Crystal record: Gd3Zn6Ga2 (I4mm)

The starting structure is that of Y3Ni6Ga2 (Im-3m), with Y replaced by Gd, and Ni replaced by Zn.

VASP relaxed the atoms and the lattice in PBE+U, with PBE PAW potentials (Zn, Ga_d, Gd), a 520 eV cutoff, Gaussian smearing of 0.1 eV, U = 6 eV on Gd f and 4×4×4 k-points along the computed cell's own vectors. The spins are collinear and spin–orbit coupling is left out, so no moment has an orbital part. An atom's moment is the part within a sphere round it, so the atoms' moments needn't add up to the cell's. In a test, a search of spin orders like the one below ended with antiparallel spins for three in four known antiferromagnets, and with parallel ones for seven in eight ferromagnets.

Computing times, on virtual CPUs of a shared server
Method | k-points | Work | Runs | Total CPU time
PBE+U (VASP) | 4×4×4 | 1 cell of 22 atoms, relaxed | 7 | 35 h
A total includes any relaxation, mostly from another method's geometry, and further runs for band edges, spin states, other properties or references, whose cells and meshes can differ.

The relaxed crystal lies within 0.1 Å of the higher symmetry Im-3m. In a test of crystals so near a higher symmetry, about one in twenty had stopped over 1 meV per atom short of its minimum. The PBE+U formation energy is against the pure elements, each relaxed by the same method, and has no fitted corrections. In a test on known compounds, such values lay typically 0.05 eV per atom from measured enthalpies, and over 0.18 in one case of ten. It doesn't show whether the crystal is stable against other compounds.

The crystal is tetragonal (I4mm). Its 22-atom cell in POSCAR format:
Gd3Zn6Ga2
1.0
-4.7288 4.7581 4.7581
4.7288 -4.7581 4.7581
4.7288 4.7581 -4.7581
Zn Ga Gd
12 4 6
Direct
0.3415 0.3426 0.6841
0.6585 0.001 0.3426
0 0.6584 0.3411
0.6585 0.3426 0.001
0.3415 0.6841 0.3426
0 0.3411 0.6584
0.3423 0.6575 0.9998
0.3423 0.9998 0.6575
0.6827 0.3411 0.3411
0.6577 0.6575 0.3152
0.6577 0.3152 0.6575
0.3173 0.6584 0.6584
0 0.9997 0.5009
0 0.5009 0.9997
0.4988 0.9997 0.9997
0.5012 0.5009 0.5009
0.7318 0.7319 0.0002
0.2682 0.0002 0.2684
0 0.2691 0.2691
0.2682 0.2684 0.0002
0.7318 0.0002 0.7319
0 0.7299 0.7299

Spin moments in μB, in the same order of atoms:
PBE+U: 0.00 0.00 0.00 0.00 0.00 0.00 0.01 0.01 0.00 0.01 0.01 0.00 −0.03 −0.03 −0.03 −0.03 6.97 6.97 7.04 6.97 6.97 −7.03

Net spin moment of the 22-atom cell: PBE+U gives 29.40 μB
Formation energy: PBE+U gives −0.326 eV/atom
Volume: PBE+U gives 19.47 Å³ per atom

In PBE+U the state given has antiparallel spins that don't cancel, and no gap or one of under 0.1 eV. Its spins started with sizes of 7 μB on Gd. The crystal was first relaxed from a start with parallel spins, and two other patterns of signs were then tried at that geometry. The lower lay 6 meV per atom of Gd below the first state, so it was relaxed in its turn and is the one given. The first had parallel spins, with a net moment of 44.50 μB for this cell. So small a difference leaves the true order open. The relaxation kept the symmetry of the atoms and their starting spins. Any distortions of under 0.02 Å were then averaged out. The crystal started in the space group Im-3m and ended in I4mm. That change may belong to this one state at 0 K, and need not be seen in a sample.